Relaxed structures: PdAuSn6Sb2

The outermost plane of Sn on both faces of a (100) film of PdAuSn6Sb2 was replaced by In, Pb or Bi. The film has 20 atoms in its cell. They relaxed, at the in-plane lattice that an earlier step gave it.

A (100) film of PdAuSn6Sb2, about 12 Å thick (on the ordered crystal's own axes), relaxed in PBEsol:
20
Lattice="6.3808 0 0 0 6.522 0 0 0 21.9248" pbc="T T F"
Sn 1.206 0.081 6.416
Sn 4.299 1.109 6.515
Sb 2.169 3.446 6.504
Sn 5.147 4.41 6.526
Au 6.374 2.311 8.102
Pd 3.174 5.545 8.208
Sb 0.985 0.037 9.453
Sn 2.24 3.329 9.535
Sn 4.221 1.103 9.668
Sn 5.278 4.461 9.665
Sn 2.088 0.444 12.26
Sn 1.031 3.802 12.257
Sn 5.431 1.576 12.39
Sb 4.175 4.868 12.472
Pd 6.365 5.882 13.717
Au 3.183 2.594 13.823
Sn 1.957 0.495 15.399
Sb 5.36 1.459 15.42
Sn 1.109 3.796 15.41
Sn 4.396 4.824 15.509

A (100) film of PdAuSn6Sb2, about 12 Å thick (on the ordered crystal's own axes), relaxed in r2SCAN:
20
Lattice="6.3808 0 0 0 6.522 0 0 0 21.9248" pbc="T T F"
Sn 1.217 0.108 6.367
Sn 4.3 1.16 6.436
Sb 2.192 3.521 6.443
Sn 5.121 4.479 6.458
Au 6.351 2.406 8.051
Pd 3.184 5.633 8.197
Sb 1.01 0.15 9.44
Sn 2.207 3.421 9.513
Sn 4.219 1.227 9.62
Sn 5.293 4.595 9.616
Sn 2.103 0.31 12.309
Sn 1.028 3.678 12.305
Sn 5.397 1.484 12.412
Sb 4.201 4.754 12.485
Pd 6.374 5.794 13.727
Au 3.16 2.499 13.874
Sn 1.931 0.425 15.467
Sb 5.382 1.384 15.481
Sn 1.11 3.745 15.489
Sn 4.408 4.797 15.557

A (100) film of PdAuSn6Sb2, about 12 Å thick (on the ordered crystal's own axes), with In for the outermost Sn, relaxed in PBEsol (doubtful: the cells may differ in a second way, such as a distortion that only some of them made, so their differences needn't come from the stated change):
20
Lattice="6.3808 0 0 0 6.522 0 0 0 22.0922" pbc="T T F"
In 2.078 1.154 6.572
In 4.278 3.526 6.623
In 5.321 0.115 6.694
Sb 1.239 4.398 6.732
Au 0.002 2.396 8.289
Pd 3.139 5.648 8.288
Sb 1.039 0.172 9.637
Sn 4.146 1.302 9.579
Sn 5.28 4.627 9.613
Sn 2.193 3.52 9.765
Sn 5.383 1.385 12.327
Sn 2.09 0.278 12.48
Sn 0.955 3.603 12.513
Sb 4.229 4.733 12.455
Au 3.192 2.509 13.803
Pd 6.33 5.779 13.804
Sb 4.429 0.506 15.36
In 2.13 4.79 15.398
In 1.088 1.379 15.469
In 5.268 3.751 15.52

A (100) film of PdAuSn6Sb2, about 12 Å thick (on the ordered crystal's own axes), with Pb for the outermost Sn, relaxed in PBEsol:
20
Lattice="6.3808 0 0 0 6.522 0 0 0 22.0922" pbc="T T F"
Pb 1.237 0.296 6.44
Pb 4.358 1.269 6.406
Pb 5.109 4.492 6.398
Sb 2.004 3.644 6.67
Au 6.379 2.478 8.316
Pd 3.164 5.681 8.306
Sn 4.186 1.31 9.628
Sn 5.332 4.715 9.634
Sb 1.083 0.244 9.658
Sn 2.242 3.551 9.764
Sn 5.432 1.354 12.328
Sb 4.273 4.661 12.434
Sn 2.141 0.19 12.458
Sn 0.996 3.595 12.464
Au 3.188 2.427 13.776
Pd 6.354 5.746 13.787
Sb 5.195 1.261 15.422
Pb 1.919 0.413 15.694
Pb 1.168 3.636 15.686
Pb 4.428 4.609 15.652

A (100) film of PdAuSn6Sb2, about 12 Å thick (on the ordered crystal's own axes), with Pb for the outermost Sn, relaxed in r2SCAN:
20
Lattice="6.3808 0 0 0 6.522 0 0 0 22.0922" pbc="T T F"
Pb 4.381 1.256 6.335
Pb 5.088 4.477 6.322
Pb 1.266 0.288 6.366
Sb 1.995 3.644 6.611
Au 6.363 2.492 8.283
Pd 3.17 5.69 8.274
Sb 1.093 0.245 9.635
Sn 4.198 1.323 9.61
Sn 5.316 4.734 9.619
Sn 2.224 3.547 9.732
Sn 5.414 1.358 12.36
Sn 2.126 0.171 12.473
Sn 1.007 3.582 12.482
Sb 4.283 4.659 12.457
Au 3.173 2.413 13.809
Pd 6.36 5.737 13.818
Sb 5.186 1.261 15.481
Pb 4.457 4.617 15.726
Pb 1.897 0.428 15.77
Pb 1.191 3.649 15.757

A (100) film of PdAuSn6Sb2, about 12 Å thick (on the ordered crystal's own axes), with Bi for the outermost Sn, relaxed in PBEsol:
20
Lattice="6.3808 0 0 0 6.522 0 0 0 22.0922" pbc="T T F"
Bi 5.171 4.934 6.328
Bi 1.148 0.471 6.397
Bi 4.236 1.593 6.39
Sb 2.084 3.884 6.608
Au 0.01 2.713 8.12
Pd 3.196 5.958 8.156
Sn 4.193 1.619 9.558
Sn 5.363 4.949 9.55
Sb 1.167 0.473 9.677
Sn 2.146 3.828 9.73
Sn 5.336 1.077 12.362
Sb 4.357 4.432 12.415
Sn 1.003 3.286 12.535
Sn 2.173 6.478 12.542
Pd 0.005 5.469 13.937
Au 3.201 2.191 13.973
Sb 5.274 1.02 15.484
Bi 1.045 3.312 15.703
Bi 4.338 4.434 15.695
Bi 1.98 6.493 15.764

A (100) film of PdAuSn6Sb2, about 12 Å thick (on the ordered crystal's own axes), with Bi for the outermost Sn, relaxed in r2SCAN:
20
Lattice="6.3808 0 0 0 6.522 0 0 0 22.0922" pbc="T T F"
Bi 5.152 4.91 6.221
Bi 1.161 0.372 6.296
Bi 4.25 1.536 6.349
Sb 2.063 3.816 6.528
Au 0.022 2.627 8.082
Pd 3.196 5.874 8.109
Sn 4.213 1.534 9.532
Sn 5.341 4.85 9.51
Sb 1.179 0.337 9.669
Sn 2.136 3.718 9.68
Sn 5.326 1.187 12.412
Sb 4.369 4.568 12.423
Sn 2.151 0.055 12.582
Sn 1.023 3.371 12.56
Au 3.213 2.278 14.01
Pd 0.005 5.553 13.983
Sb 5.254 1.089 15.564
Bi 1.06 3.369 15.743
Bi 4.351 4.533 15.796
Bi 1.962 6.517 15.871
